Relaxed structures: Mg2CdZnTe4

One point defect at a time was put into Mg2CdZnTe4: Mg-on-Cd antisite; Te-on-Cd antisite; Te vacancy (next to 1 Cd and 3 Zn). The perfect cell has 32 atoms. Its lattice was held, and the atoms relaxed.

A neutral Mg-on-Cd antisite in Mg2CdZnTe4 (R3m), 32-atom cell, relaxed in HSE06:
{"group": "R3m", "cell": {"a": 9.052, "c": 44.565}, "sites": [["Cd", "9b", 0.0006, 0.5003, 0.2479], ["Mg", "3a", 0, 0, 0.0006], ["Mg", "3a", 0, 0, 0.2478], ["Mg", "3a", 0, 0, 0.7515], ["Mg", "9b", 0.0001, 0.5001, 0.0003], ["Mg", "9b", 0.1667, 0.3333, 0.0849], ["Te", "3a", 0, 0, 0.1848], ["Te", "3a", 0, 0, 0.4397], ["Te", "3a", 0, 0, 0.6886], ["Te", "3a", 0, 0, 0.938], ["Te", "9b", 0, 0.5, 0.1843], ["Te", "9b", 0.0045, 0.5022, 0.9376], ["Te", "9b", 0.1667, 0.3333, 0.773], ["Te", "9b", 0.1668, 0.3336, 0.0221], ["Zn", "3a", 0, 0, 0.4996], ["Zn", "9b", 0.1669, 0.3339, 0.833]]}

A neutral Mg-on-Cd antisite in Mg2CdZnTe4 (R3m), 32-atom cell, relaxed in PBEsol:
{"group": "R3m", "cell": {"a": 8.97, "c": 44.287}, "sites": [["Cd", "9b", 0.167, 0.334, 0.0858], ["Mg", "3a", 0, 0, 0.2483], ["Mg", "3a", 0, 0, 0.7527], ["Mg", "3a", 0, 0, 0.9998], ["Mg", "9b", 0, 0.5, 0.2482], ["Mg", "9b", 0.0001, 0.5001, 0], ["Te", "3a", 0, 0, 0.0626], ["Te", "3a", 0, 0, 0.3112], ["Te", "3a", 0, 0, 0.5595], ["Te", "3a", 0, 0, 0.8157], ["Te", "9b", 0, 0.5, 0.8158], ["Te", "9b", 0.0002, 0.5001, 0.3111], ["Te", "9b", 0.1667, 0.3335, 0.8929], ["Te", "9b", 0.1683, 0.3365, 0.3962], ["Zn", "3a", 0, 0, 0.5], ["Zn", "9b", 0.0002, 0.5001, 0.5]]}

A neutral Mg-on-Cd antisite in Mg2CdZnTe4 (R3m), 32-atom cell, relaxed in r2SCAN:
{"group": "R3m", "cell": {"a": 9.036, "c": 44.548}, "sites": [["Cd", "9b", 0.0007, 0.5004, 0.2477], ["Mg", "3a", 0, 0, 0.0006], ["Mg", "3a", 0, 0, 0.2476], ["Mg", "3a", 0, 0, 0.7517], ["Mg", "9b", 0, 0.5, 0.7517], ["Mg", "9b", 0, 0.5, 0.0003], ["Te", "3a", 0, 0, 0.1847], ["Te", "3a", 0, 0, 0.4399], ["Te", "3a", 0, 0, 0.6888], ["Te", "3a", 0, 0, 0.9379], ["Te", "9b", 0, 0.5, 0.1841], ["Te", "9b", 0.0045, 0.5022, 0.9375], ["Te", "9b", 0.1667, 0.3333, 0.7733], ["Te", "9b", 0.1668, 0.3336, 0.0222], ["Zn", "3a", 0, 0, 0.4996], ["Zn", "9b", 0.167, 0.3339, 0.833]]}

A neutral Te-on-Cd antisite in Mg2CdZnTe4 (R3m), 32-atom cell, relaxed in HSE06:
32
Lattice="9.0517 0 0 -4.5258 -7.839 0 0 -5.226 -14.8549" pbc="T T T"
Mg -4.497 -13.034 -14.799
Mg 0.097 -12.955 -14.751
Mg 2.404 -9.05 -14.831
Mg -2.133 -9.093 -14.748
Te -2.214 -11.716 -13.855
Te 4.651 -7.751 -13.866
Te 2.35 -11.665 -13.811
Te 0.113 -7.789 -13.811
Mg -2.227 -11.726 -11.06
Mg 4.527 -7.826 -11.103
Mg 0.003 -7.807 -11.03
Mg 6.807 -3.914 -11.03
Te 0.025 -10.425 -10.084
Te 4.55 -10.424 -10.13
Te 2.29 -6.507 -10.13
Te 6.757 -6.539 -10.123
Zn 4.568 -10.363 -7.47
Zn 6.74 -6.55 -7.456
Zn 2.353 -6.525 -7.47
Zn 4.502 -2.615 -7.425
Te -0.002 -5.218 -6.933
Te -2.25 -9.136 -6.575
Te 2.28 -9.125 -6.65
Te 4.531 -5.202 -6.575
Te -0.852 -5.702 -4.138
Cd 2.416 -9.044 -3.839
Cd 4.279 -5.138 -3.719
Cd 2.204 -1.545 -3.719
Te -0.013 -8.064 -2.694
Te 4.615 -7.774 -2.732
Te 6.572 -3.796 -2.69
Te 2.001 -4.057 -2.644

A neutral Te-on-Cd antisite in Mg2CdZnTe4 (R3m), 32-atom cell, relaxed in PBEsol:
32
Lattice="8.9704 0 0 -4.4852 -7.7686 0 0 -5.1791 -14.7622" pbc="T T T"
Mg -4.453 -12.918 -14.725
Mg 0.127 -12.815 -14.698
Mg -2.07 -9.007 -14.703
Te -2.18 -11.607 -13.786
Te 4.654 -7.664 -13.79
Te 2.352 -11.535 -13.71
Te 0.147 -7.716 -13.711
Mg -2.196 -11.611 -10.999
Mg 4.469 -7.764 -11.036
Mg -0.021 -7.725 -10.939
Mg 6.743 -3.902 -10.938
Te 0.031 -10.326 -9.987
Te 4.511 -10.34 -10.038
Te 6.666 -6.495 -9.987
Te 2.259 -6.439 -10.039
Zn 4.536 -10.254 -7.408
Zn 2.342 -6.456 -7.409
Zn 4.463 -2.587 -7.361
Zn 6.675 -6.488 -7.332
Te 0.008 -5.157 -6.906
Te 2.265 -9.034 -6.626
Te -2.224 -9.058 -6.513
Te 4.485 -5.142 -6.514
Te -0.906 -5.695 -4.156
Cd 2.433 -8.94 -3.847
Cd 4.186 -5.068 -3.693
Cd 2.176 -1.593 -3.693
Te -0.004 -8.059 -2.713
Te 4.61 -7.684 -2.741
Te 6.472 -3.729 -2.72
Te 1.865 -4.091 -2.644
Mg 2.423 -3.769 -0.007

A neutral Te-on-Cd antisite in Mg2CdZnTe4 (R3m), 32-atom cell, relaxed in r2SCAN:
32
Lattice="9.0357 0 0 -4.5178 -7.8251 0 0 -5.2168 -14.8493" pbc="T T T"
Mg -4.484 -13.008 -14.795
Mg 0.103 -12.933 -14.753
Mg -2.127 -9.072 -14.75
Mg 2.399 -9.034 -14.825
Te -2.203 -11.691 -13.851
Te 4.642 -7.737 -13.852
Te 2.35 -11.644 -13.799
Te 0.115 -7.771 -13.798
Mg -2.219 -11.702 -11.056
Mg 4.515 -7.815 -11.091
Mg 0.001 -7.792 -11.018
Mg 6.796 -3.91 -11.018
Te 0.028 -10.406 -10.069
Te 4.545 -10.408 -10.115
Te 2.284 -6.493 -10.115
Te 6.741 -6.53 -10.104
Zn 4.565 -10.344 -7.466
Zn 2.353 -6.51 -7.466
Zn 6.733 -6.536 -7.446
Zn 4.494 -2.611 -7.421
Te 0.006 -5.204 -6.937
Te 2.279 -9.107 -6.661
Te -2.243 -9.121 -6.58
Te 4.524 -5.191 -6.58
Te -0.88 -5.708 -4.146
Cd 2.43 -9.018 -3.855
Cd 4.254 -5.122 -3.727
Cd 2.199 -1.559 -3.728
Te -0.004 -8.076 -2.697
Te 4.62 -7.753 -2.732
Te 6.541 -3.768 -2.692
Te 1.97 -4.065 -2.643

A neutral Te vacancy (next to 1 Cd and 3 Zn) in Mg2CdZnTe4 (R3m), 32-atom cell, relaxed in HSE06:
31
Lattice="9.0517 0 0 -4.5258 -7.839 0 0 -5.226 -14.8549" pbc="T T T"
Mg 9.012 -5.245 -14.818
Te -2.284 -11.767 -13.867
Te 4.488 -7.857 -13.924
Te 2.228 -11.776 -13.827
Te -0.036 -7.854 -13.827
Mg -2.184 -11.71 -11.085
Mg 4.703 -7.733 -11.114
Mg -0.015 -7.78 -11.027
Mg 6.829 -3.957 -11.027
Te 4.583 -10.388 -10.15
Te 2.344 -6.51 -10.15
Te 0.058 -10.415 -10.112
Te 6.899 -6.465 -9.814
Zn 4.608 -9.829 -7.606
Zn 2.841 -6.768 -7.606
Zn 4.455 -2.651 -7.48
Zn -1.901 -6.32 -6.933
Te 2.267 -9.139 -6.583
Te -2.199 -9.131 -6.514
Te 4.568 -5.172 -6.514
Cd -0.628 -5.585 -4.706
Cd 4.298 -5.144 -3.626
Cd 2.217 -1.539 -3.626
Cd 6.738 -1.332 -3.648
Te 1.806 -4.179 -2.871
Te -0.104 -7.823 -2.839
Te 6.747 -4.012 -2.839
Te 4.506 -7.847 -2.744
Mg 2.18 -3.964 -0.078
Mg -0.024 -7.838 -0.04
Mg 6.774 -3.935 -0.04

A neutral Te vacancy (next to 1 Cd and 3 Zn) in Mg2CdZnTe4 (R3m), 32-atom cell, relaxed in PBEsol:
31
Lattice="8.9704 0 0 -4.4852 -7.7686 0 0 -5.1791 -14.7622" pbc="T T T"
Mg 8.921 -5.204 -14.744
Te -2.273 -11.667 -13.773
Te 4.423 -7.801 -13.842
Te 2.195 -11.676 -13.738
Te -0.047 -7.793 -13.738
Mg -2.152 -11.597 -10.999
Mg 4.677 -7.654 -11.034
Mg -0.012 -7.699 -10.945
Mg 6.779 -3.925 -10.945
Te 4.549 -10.287 -10.056
Te 2.333 -6.449 -10.056
Te 0.075 -10.311 -10.014
Te 6.845 -6.403 -9.694
Zn 4.573 -9.715 -7.54
Zn 2.84 -6.714 -7.54
Zn 4.441 -2.612 -7.41
Zn -1.894 -6.269 -6.882
Te 2.249 -9.056 -6.518
Te -2.16 -9.026 -6.466
Te 4.555 -5.121 -6.466
Cd -0.603 -5.524 -4.722
Cd 4.243 -5.089 -3.618
Cd 2.196 -1.544 -3.618
Cd 6.673 -1.323 -3.62
Te -0.115 -7.742 -2.853
Te 1.731 -4.176 -2.917
Te 6.69 -3.992 -2.853
Te 4.472 -7.772 -2.755
Mg -0.036 -7.778 -0.06
Mg 2.137 -3.942 -0.12
Mg 6.699 -3.905 -0.06

A neutral Te vacancy (next to 1 Cd and 3 Zn) in Mg2CdZnTe4 (R3m), 32-atom cell, relaxed in r2SCAN:
31
Lattice="9.0357 0 0 -4.5178 -7.8251 0 0 -5.2168 -14.8493" pbc="T T T"
Mg 8.996 -5.236 -14.815
Te -2.28 -11.746 -13.855
Te 4.479 -7.844 -13.918
Te 2.224 -11.755 -13.817
Te -0.035 -7.842 -13.817
Mg -2.179 -11.688 -11.072
Mg 4.696 -7.719 -11.103
Mg -0.009 -7.765 -11.016
Mg 6.821 -3.946 -11.016
Te 0.061 -10.395 -10.095
Te 4.577 -10.368 -10.128
Te 2.342 -6.497 -10.128
Te 6.89 -6.452 -9.802
Zn 4.597 -9.795 -7.597
Zn 2.848 -6.766 -7.597
Zn 4.447 -2.646 -7.475
Zn -1.917 -6.32 -6.944
Te 2.262 -9.124 -6.579
Te -2.195 -9.114 -6.514
Te 4.56 -5.164 -6.514
Cd -0.64 -5.583 -4.757
Cd 4.288 -5.126 -3.624
Cd 2.22 -1.544 -3.624
Cd 6.726 -1.33 -3.645
Te 1.787 -4.182 -2.881
Te -0.105 -7.798 -2.847
Te 6.745 -4.012 -2.847
Te 4.503 -7.83 -2.746
Mg 2.175 -3.957 -0.087
Mg -0.025 -7.823 -0.045
Mg 6.763 -3.93 -0.045
